Computed properties of Sr2SiGeS6 (Fm-3m)

Sr2SiGeS6 was modelled from SrSiO3 (Pm-3m) by replacing O by S, then replacing 50% of the Si by Ge in an ordered pattern.

r2SCAN: meta-GGA DFT (VASP), gave the structure
HSE06: hybrid DFT (VASP), relaxed for itself
PBEsol: plane-wave DFT (GPAW), relaxed for itself

Computing times, on virtual CPUs of a shared Intel Xeon server
Method | k-points | One run
r2SCAN (VASP) | 6×6×6 | not given
r2SCAN (GPAW) | 6×6×6 | 3.5 min on 2 CPUs
PBEsol (GPAW) | 6×6×6 | 1.8 min on 2 CPUs
mBEEF (VASP) | 6×6×6 | not given
MS2 (GPAW) | 6×6×6 | 2.2 min on 4 CPUs
HSE06 (VASP) | 6×6×6 | not given
One run is the wall time to compute the 10-atom cell from scratch, at fixed geometry with those k-points, plus any analysis of its bands, orbitals and charges, which differs between methods. HSE06 (VASP) takes its exact exchange from every second k-point along each axis.

A machine-learned potential finds that this structure, once disturbed, distorts and gains at least 272 meV per atom. The formation energy's elemental references include the S8 molecule. HSE06 tends to make a metal's bands too wide and its moments too large, so a GGA is often nearer to measurement. The density of states is a broadened average over interpolated bands, and can be 20% or more from the value at the Fermi level itself.

data_Sr2SiGeS6
_symmetry_space_group_name_H-M 'Fm-3m'
_symmetry_Int_Tables_number 225
_cell_length_a 9.454
_cell_length_b 9.454
_cell_length_c 9.454
_cell_angle_alpha 90
_cell_angle_beta 90
_cell_angle_gamma 90
loop_
_atom_site_label
_atom_site_fract_x
_atom_site_fract_y
_atom_site_fract_z
S1 0 0 0.2429
Ge1 0 0 0.5
Si1 0 0 0
Sr1 0.25 0.25 0.25

At 0 K, PBEsol finds it unstable, with imaginary vibration at the zone centre (down to 118i cm⁻¹).

Property | Method and value
Formation energy (eV/atom) | r2SCAN gives −0.973, HSE06 gives −0.828, PBEsol gives −0.931
Volume per atom (Å³) | r2SCAN gives 21.12, HSE06 gives 20.78, PBEsol gives 20.68
Bulk modulus (GPa) | r2SCAN gives 70, PBEsol gives 70
Density of states within 0.4 eV of E_F (states/eV per atom) | r2SCAN gives 0.46, HSE06 gives 0.35, PBEsol gives 0.47
Shear modulus (GPa) | r2SCAN gives 38, PBEsol gives 36
Debye temperature from elasticity (K) | r2SCAN gives 384, PBEsol gives 374

It has no band gap in r2SCAN, and the states at the Fermi level are mainly S p. It has none in HSE06 either.